Computed properties of Ca3Ni7SiGe (R-3m)

Ca3Ni7SiGe was modelled from Ca3Ni7Si2 (R-3m) by replacing 50% of the Si by Ge in an ordered pattern, then rearranging the Ge and Si atoms into a pattern of space group R-3m.

How was it computed?
The geometry is from r2SCAN (our DFT code, 500 eV cutoff) under symmetry constraints. Single-point runs followed with the hybrid HSE06 (our DFT code). Values from PBEsol (our DFT code) follow a separate relaxation.

Computing times, on virtual CPUs of a shared AMD EPYC server
Method | k-points | One run
r2SCAN (our DFT code) | 7×7×7 | 5.4 min on 2 CPUs
r2SCAN (VASP) | 7×7×7 | not given
PBEsol (our DFT code) | 7×7×7 | 2.3 min on 2 CPUs
r2SCAN+rVV10 (our DFT code) | 7×7×7 | 1.8 min on 2 CPUs
HSE06 (our DFT code) | 7×7×7 | 3.5 min on 16 CPUs
HISS (our DFT code) | 7×7×7 | 3.3 min on 16 CPUs
One run is the wall time to compute the 24-atom cell from scratch, at fixed geometry with those k-points, plus any analysis of its bands, orbitals and charges, which differs between methods.

The properties listed below are for a state with no moment on Ni. HSE06 tends to make a metal's bands too wide and its moments too large, so a GGA is often nearer to measurement. The density of states is a broadened average over interpolated bands, and can be 20% or more from the value at the Fermi level itself. The k-mesh alone can make changes of about 3% in the density of states, so its trend here is hardly resolved.

What does the calculation predict?
Formation energy (eV/atom): r2SCAN gives −0.332, PBEsol gives −0.390
Volume per atom (Å³): r2SCAN gives 14.82, PBEsol gives 14.55
Bulk modulus (GPa): PBEsol gives 110
Density of states within 0.4 eV of E_F (states/eV per atom): r2SCAN gives 0.55, HSE06 gives 0.36, PBEsol gives 0.59

It has no band gap in r2SCAN, and the states at the Fermi level are mainly Ni d. It has none in HSE06 or HISS either.

What is known of its stability?
At 0 K, PBEsol finds no imaginary vibration at the zone centre. In r2SCAN another ordering, of space group R-3m, lies 4 meV/atom lower.

Where are the atoms?
{"space_group": "R-3m (No. 166, hexagonal axes)", "abc_angstrom": [5.185, 5.185, 45.843], "angles": [90, 90, 120], "sites": [["Ge", "6c", 0, 0, 0.0845], ["Si", "6c", 0, 0, 0.4154], ["Ca", "6c", 0, 0, 0.25], ["Ca", "6c", 0, 0, 0.1789], ["Ca", "6c", 0, 0, 0.3208], ["Ni", "3b", 0, 0, 0.5], ["Ni", "3a", 0, 0, 0], ["Ni", "18h", 0.174, 0.3481, 0.1221], ["Ni", "18h", 0.1647, 0.3294, 0.0445]]}